Relaxed structures: Al6PAs2Sb3

Biaxial strain was applied to Al6PAs2Sb3 in the (0001) plane. Positive strain is tensile. Indices refer to the conventional cell of the ordered crystal (P3m1). The atoms and the rest of the lattice relaxed, so that the only stress is the imposed one.

Al6PAs2Sb3 (P3m1), relaxed in LDA (our DFT code):
{"group": "P3m1", "cell": {"a": 4.125, "c": 20.254}, "sites": [["Al", "1a", 0, 0, 0.2173], ["Al", "1a", 0, 0, 0.7027], ["Al", "1b", "1/3", "2/3", 0.3664], ["Al", "1b", "1/3", "2/3", 0.8813], ["Al", "1c", "2/3", "1/3", 0.06], ["Al", "1c", "2/3", "1/3", 0.5238], ["As", "1b", "1/3", "2/3", 0.487], ["As", "1c", "2/3", "1/3", 0.1805], ["P", "1a", 0, 0, 0.3338], ["Sb", "1a", 0, 0, 0.8324], ["Sb", "1b", "1/3", "2/3", 0.011], ["Sb", "1c", "2/3", "1/3", 0.6538]]}

Al6PAs2Sb3 (P3m1), +0.75% biaxial strain in the (0001) plane, relaxed in PBEsol (VASP):
{"group": "P3m1", "cell": {"a": 4.194, "c": 20.364}, "sites": [["Al", "1a", 0, 0, 0.2173], ["Al", "1a", 0, 0, 0.7023], ["Al", "1b", "1/3", "2/3", 0.366], ["Al", "1b", "1/3", "2/3", 0.8811], ["Al", "1c", "2/3", "1/3", 0.06], ["Al", "1c", "2/3", "1/3", 0.5233], ["As", "1b", "1/3", "2/3", 0.487], ["As", "1c", "2/3", "1/3", 0.1809], ["P", "1a", 0, 0, 0.334], ["Sb", "1a", 0, 0, 0.8327], ["Sb", "1b", "1/3", "2/3", 0.0114], ["Sb", "1c", "2/3", "1/3", 0.654]]}

Al6PAs2Sb3 (P3m1), +0.75% biaxial strain in the (0001) plane, relaxed in LDA (SIESTA):
{"group": "P3m1", "cell": {"a": 4.169, "c": 20.23}, "sites": [["Al", "1a", 0, 0, 0.2169], ["Al", "1a", 0, 0, 0.7025], ["Al", "1b", "1/3", "2/3", 0.3662], ["Al", "1b", "1/3", "2/3", 0.8809], ["Al", "1c", "2/3", "1/3", 0.0594], ["Al", "1c", "2/3", "1/3", 0.5239], ["As", "1b", "1/3", "2/3", 0.4874], ["As", "1c", "2/3", "1/3", 0.1805], ["P", "1a", 0, 0, 0.3339], ["Sb", "1a", 0, 0, 0.8329], ["Sb", "1b", "1/3", "2/3", 0.0112], ["Sb", "1c", "2/3", "1/3", 0.6544]]}

Al6PAs2Sb3 (P3m1), +1.5% biaxial strain in the (0001) plane, relaxed in PBEsol (VASP):
{"group": "P3m1", "cell": {"a": 4.225, "c": 20.282}, "sites": [["Al", "1a", 0, 0, 0.2171], ["Al", "1a", 0, 0, 0.702], ["Al", "1b", "1/3", "2/3", 0.3658], ["Al", "1b", "1/3", "2/3", 0.8807], ["Al", "1c", "2/3", "1/3", 0.0595], ["Al", "1c", "2/3", "1/3", 0.5231], ["As", "1b", "1/3", "2/3", 0.4874], ["As", "1c", "2/3", "1/3", 0.181], ["P", "1a", 0, 0, 0.3341], ["Sb", "1a", 0, 0, 0.8331], ["Sb", "1b", "1/3", "2/3", 0.0117], ["Sb", "1c", "2/3", "1/3", 0.6544]]}

Al6PAs2Sb3 (P3m1), +1.5% biaxial strain in the (0001) plane, relaxed in LDA (SIESTA):
{"group": "P3m1", "cell": {"a": 4.2, "c": 20.151}, "sites": [["Al", "1a", 0, 0, 0.2166], ["Al", "1a", 0, 0, 0.7022], ["Al", "1b", "1/3", "2/3", 0.366], ["Al", "1b", "1/3", "2/3", 0.8806], ["Al", "1c", "2/3", "1/3", 0.0589], ["Al", "1c", "2/3", "1/3", 0.5237], ["As", "1b", "1/3", "2/3", 0.4877], ["As", "1c", "2/3", "1/3", 0.1806], ["P", "1a", 0, 0, 0.334], ["Sb", "1a", 0, 0, 0.8332], ["Sb", "1b", "1/3", "2/3", 0.0115], ["Sb", "1c", "2/3", "1/3", 0.6549]]}

Al6PAs2Sb3 (P3m1), +2.25% biaxial strain in the (0001) plane, relaxed in PBEsol (VASP):
{"group": "P3m1", "cell": {"a": 4.257, "c": 20.203}, "sites": [["Al", "1a", 0, 0, 0.2168], ["Al", "1a", 0, 0, 0.7017], ["Al", "1b", "1/3", "2/3", 0.3656], ["Al", "1b", "1/3", "2/3", 0.8803], ["Al", "1c", "2/3", "1/3", 0.0591], ["Al", "1c", "2/3", "1/3", 0.523], ["As", "1b", "1/3", "2/3", 0.4877], ["As", "1c", "2/3", "1/3", 0.1812], ["P", "1a", 0, 0, 0.3343], ["Sb", "1a", 0, 0, 0.8334], ["Sb", "1b", "1/3", "2/3", 0.012], ["Sb", "1c", "2/3", "1/3", 0.6549]]}

Al6PAs2Sb3 (P3m1), +2.25% biaxial strain in the (0001) plane, relaxed in LDA (our DFT code):
{"group": "P3m1", "cell": {"a": 4.218, "c": 20.014}, "sites": [["Al", "1a", 0, 0, 0.2165], ["Al", "1a", 0, 0, 0.7018], ["Al", "1b", "1/3", "2/3", 0.3659], ["Al", "1b", "1/3", "2/3", 0.8802], ["Al", "1c", "2/3", "1/3", 0.0588], ["Al", "1c", "2/3", "1/3", 0.5233], ["As", "1b", "1/3", "2/3", 0.488], ["As", "1c", "2/3", "1/3", 0.1809], ["P", "1a", 0, 0, 0.3342], ["Sb", "1a", 0, 0, 0.8335], ["Sb", "1b", "1/3", "2/3", 0.0118], ["Sb", "1c", "2/3", "1/3", 0.6551]]}

Al6PAs2Sb3 (P3m1), +2.25% biaxial strain in the (0001) plane, relaxed in r2SCAN (VASP):
{"group": "P3m1", "cell": {"a": 4.262, "c": 20.255}, "sites": [["Al", "1a", 0, 0, 0.2167], ["Al", "1a", 0, 0, 0.7019], ["Al", "1b", "1/3", "2/3", 0.366], ["Al", "1b", "1/3", "2/3", 0.8804], ["Al", "1c", "2/3", "1/3", 0.059], ["Al", "1c", "2/3", "1/3", 0.5233], ["As", "1b", "1/3", "2/3", 0.4876], ["As", "1c", "2/3", "1/3", 0.1807], ["P", "1a", 0, 0, 0.3338], ["Sb", "1a", 0, 0, 0.8335], ["Sb", "1b", "1/3", "2/3", 0.012], ["Sb", "1c", "2/3", "1/3", 0.6551]]}

Al6PAs2Sb3 (P3m1), +2.25% biaxial strain in the (0001) plane, other dimensions held, relaxed in PBEsol (VASP):
{"group": "P3m1", "cell": {"a": 4.257, "c": 20.448}, "sites": [["Al", "1a", 0, 0, 0.217], ["Al", "1a", 0, 0, 0.7021], ["Al", "1b", "1/3", "2/3", 0.366], ["Al", "1b", "1/3", "2/3", 0.8807], ["Al", "1c", "2/3", "1/3", 0.0593], ["Al", "1c", "2/3", "1/3", 0.5234], ["As", "1b", "1/3", "2/3", 0.4873], ["As", "1c", "2/3", "1/3", 0.1807], ["P", "1a", 0, 0, 0.3338], ["Sb", "1a", 0, 0, 0.8332], ["Sb", "1b", "1/3", "2/3", 0.0117], ["Sb", "1c", "2/3", "1/3", 0.6547]]}

Al6PAs2Sb3 (P3m1), +2.25% biaxial strain in the (0001) plane, other dimensions held, relaxed in LDA (SIESTA):
{"group": "P3m1", "cell": {"a": 4.231, "c": 20.308}, "sites": [["Al", "1a", 0, 0, 0.2166], ["Al", "1a", 0, 0, 0.7023], ["Al", "1b", "1/3", "2/3", 0.3661], ["Al", "1b", "1/3", "2/3", 0.8805], ["Al", "1c", "2/3", "1/3", 0.0587], ["Al", "1c", "2/3", "1/3", 0.524], ["As", "1b", "1/3", "2/3", 0.4877], ["As", "1c", "2/3", "1/3", 0.1803], ["P", "1a", 0, 0, 0.3337], ["Sb", "1a", 0, 0, 0.8333], ["Sb", "1b", "1/3", "2/3", 0.0115], ["Sb", "1c", "2/3", "1/3", 0.6551]]}
